Tetragonal LaPtCuZn2 from first principles

LaPtCuZn2 was modelled from LaPtAuGa2 (P4/nmm) by replacing Ga by Zn, then replacing Au by Cu.

The geometry is from r2SCAN (VASP, 500 eV cutoff) under symmetry constraints. Values from PBEsol (VASP) and the machine-learned potential PET-OMAD-S follow a separate relaxation.

Computing times, on virtual CPUs of a shared AMD EPYC server
Method | k-points | One run
r2SCAN (VASP) | 7×7×3 | not given
r2SCAN (GPAW) | 7×7×3 | 33 min on 8 CPUs
PBEsol (VASP) | 7×7×3 | not given
mBEEF (VASP) | 7×7×3 | not given
PET-OMAD-S | n/a | under 1 s on 1 CPU
One run is the wall time to compute the 10-atom cell from scratch, at fixed geometry with those k-points, plus any analysis of its bands, orbitals and charges, which differs between methods.

The density of states is a broadened average over interpolated bands, and can be 20% or more from the value at the Fermi level itself. The k-mesh alone can make changes of about 3% in the density of states, so its trend here is hardly resolved.

The crystal is tetragonal (P4/nmm). Its primitive cell in JSON:
{"lattice_angstrom": [[4.1642, 0.0, 0.0], [0.0, 4.1642, 0.0], [0.0, 0.0, 10.8554]], "species": ["Zn", "Zn", "Zn", "Zn", "La", "La", "Pt", "Pt", "Cu", "Cu"], "fractional": [[0.0, 0.0, 0.5], [0.5, 0.5, 0.5], [0.5, 0.0, 0.8825], [0.0, 0.5, 0.1175], [0.5, 0.0, 0.2485], [0.0, 0.5, 0.7515], [0.5, 0.0, 0.6445], [0.0, 0.5, 0.3555], [0.0, 0.0, 0.0], [0.5, 0.5, 0.0]]}

Property | r2SCAN | PBEsol | PET-OMAD-S
Formation energy (eV/atom) | −0.595 | −0.507 | −0.494
Volume per atom (Å³) | 18.82 | 18.34 | 18.34
Bulk modulus (GPa) | n/a | n/a | 90
Density of states within 0.4 eV of E_F (states/eV per atom) | 0.54 | 0.56 | n/a

It has no band gap in r2SCAN.

At 0 K, PET-OMAD-S finds no imaginary vibration in a supercell of 40 atoms.